Crystal record: Y2InN3 (P-3m1)

This crystal was modelled from Sc2InN3 (P-3m1; itself made from ScN by substitution) by replacing Sc by Y.

We optimised the atoms and lattice with plane-wave PBEsol, keeping the symmetry. We then ran the hybrid HSEsol on the result. For comparison we relaxed it with the machine-learned potential PET-OMat-S and r2SCAN.

Computing times, on virtual CPUs of a shared Intel Xeon (Granite Rapids) server
Method | k-points | One run
PBEsol | 9×9×4 | 18 s on 1 CPU
r2SCAN | 9×9×4 | 21 s on 1 CPU
HSEsol | 5×5×2 | 35 s on 1 CPU
PET-OMat-S | n/a | under 1 s on 1 CPU
One run is the wall time to compute the 6-atom cell from scratch, at fixed geometry with those k-points, plus any analysis of its bands, orbitals and charges, which differs between methods.

The HSEsol k-mesh misses a band edge, which was reached by a step of 0.25 eV along the PBEsol bands.

The crystal is trigonal (P-3m1). Its primitive cell in fractional coordinates:
a, b, c = 3.417, 3.417, 8.117 Å; α, β, γ = 90°, 90°, 120°
N 0.6667 0.3333 0.6627
N 0.3333 0.6667 0.3373
N 0 0 0
Y 0.3333 0.6667 0.826
Y 0.6667 0.3333 0.174
In 0 0 0.5

Y has 6 N at 2.38 to 2.43 Å; In has 6 N at 2.37 Å.

Property | PBEsol | HSEsol | PET-OMat-S | r2SCAN
Band gap (eV) | 1.24 | 2.26 | n/a | 1.70
Formation energy (eV/atom) | −1.181 | n/a | −1.117 | −1.298
Volume per atom (Å³) | 13.68 | n/a | 14.13 | 13.94
Mean static permittivity | 43.2 | n/a | n/a | n/a
Bulk modulus (GPa) | 172 | n/a | 152 | 172
Harmonic-mean electron mass (m_e) | 0.411 | n/a | n/a | 0.438
Long-wavelength refractive index | 3.03 | n/a | n/a | n/a
Shear modulus (GPa) | 96 | n/a | 85 | 98
Debye temperature from elasticity (K) | 521 | n/a | 494 | 528

In PBEsol the gap is indirect; the valence edge is mainly N p; the conduction edge is mainly Y d.

At 0 K, PBEsol finds no imaginary vibration at the zone centre.